Computed properties of Mg5IrPd4 (P4/mmm)

The starting structure is a calculated one from the Alexandria database (agm006119631).

How was it computed?
The geometry is from r2SCAN (our DFT code, 500 eV cutoff) under symmetry constraints. Values from PBEsol (our DFT code) and the machine-learned potential PET-OMAD-S follow a separate relaxation.

Computing times, on virtual CPUs of a shared AMD EPYC server
Method | k-points | One run
r2SCAN (our DFT code) | 10×10×2 | 62 s on 1 CPU
r2SCAN (VASP) | 10×10×2 | not given
PBEsol (our DFT code) | 10×10×2 | 47 s on 1 CPU
HSE06 (our DFT code) | 10×10×2 | 2 min on 6 CPUs
PET-OMAD-S | n/a | under 1 s on 1 CPU
One run is the wall time to compute the 10-atom cell from scratch, at fixed geometry with those k-points, plus any analysis of its bands, orbitals and charges, which differs between methods.

The density of states is a broadened average over interpolated bands, and can be 20% or more from the value at the Fermi level itself.

Where are the atoms?
data_Mg5IrPd4
_symmetry_space_group_name_H-M 'P4/mmm'
_symmetry_Int_Tables_number 123
_cell_length_a 3.177
_cell_length_b 3.177
_cell_length_c 15.309
_cell_angle_alpha 90
_cell_angle_beta 90
_cell_angle_gamma 90
loop_
_atom_site_label
_atom_site_fract_x
_atom_site_fract_y
_atom_site_fract_z
Mg1 0 0 0
Mg2 0 0 0.2016
Mg3 0 0 0.405
Pd1 0.5 0.5 0.1005
Pd2 0.5 0.5 0.3008
Ir1 0.5 0.5 0.5

What is known of its stability?
At 0 K, PET-OMAD-S finds no imaginary vibration in a supercell of 40 atoms.

What does the calculation predict?
Property | Method and value
Formation energy (eV/atom) | r2SCAN gives −0.657, PBEsol gives −0.611, PET-OMAD-S gives −0.610
Volume per atom (Å³) | r2SCAN gives 15.46, PBEsol gives 15.30, PET-OMAD-S gives 15.31
Bulk modulus (GPa) | PBEsol gives 114, PET-OMAD-S gives 107
Density of states at E_F (states/eV per atom) | r2SCAN gives 0.28, PBEsol gives 0.30
Highest phonon at Γ (cm⁻¹) | PBEsol gives 347, PET-OMAD-S gives 339

It has no band gap in r2SCAN. It has none in HSE06 either.